Cubic KCu3VS4 from first principles

KCu3VS4 was built from KCu3MnS4 (P-43m; itself made from KCu3MnSe4 by substitution) by replacing Mn by V.

Structure relaxed by PBEsol in the program Quantum ESPRESSO. Relaxed separately: the machine-learned potential MACE-MPA-0 and optB86b-vdW (VASP).

Computing times, on virtual CPUs of a shared server
Method | k-points | One run
PBEsol (Quantum ESPRESSO) | 6×6×6 | 2.3 min on 8 CPUs
optB86b-vdW (VASP) | 6×6×6 | not given
SCAN (VASP) | 6×6×6 | not given
HSEsol (VASP) | 3×3×3 | not given
MACE-MPA-0 | n/a | under 1 s on 1 CPU
One run is the wall time to compute the 9-atom cell from scratch, at fixed geometry with those k-points, plus any analysis of its bands, orbitals and charges, which differs between methods.

The density of states is a broadened average over interpolated bands, and can be 20% or more from the value at the Fermi level itself. The formation energy's elemental references include the S8 molecule. The spins were started parallel, and another order may lie lower.

The crystal is cubic (P-43m). Its primitive cell in extended XYZ format, in Å:
9
Lattice="-5.6911 0 0 0 -5.6911 0 0 0 5.6911" pbc="T T T"
S -1.254 -1.254 1.254
S -4.437 -4.437 1.254
S -1.254 -4.437 4.437
S -4.437 -1.254 4.437
K -2.846 -2.846 2.846
V 0 0 0
Cu 0 -2.846 0
Cu 0 0 2.846
Cu -2.846 0 0

Formation energy (eV/atom): PBEsol gives −0.594, MACE-MPA-0 gives −0.639
Spin moment per atom (μB): PBEsol gives 0.11, optB86b-vdW gives 0.11
Volume per atom (Å³): PBEsol gives 20.48, MACE-MPA-0 gives 21.31, optB86b-vdW gives 21.20
Density of states at E_F (states/eV per atom): PBEsol gives 0.47, optB86b-vdW gives 0.47
Highest phonon at Γ (cm⁻¹): MACE-MPA-0 gives 440

It has no band gap in PBEsol, and the states at the Fermi level are mainly V d.

At 0 K, local-orbital revPBE in the program SIESTA finds no imaginary vibration at the zone centre, though MACE-MPA-0 finds almost no stiffness against one strain.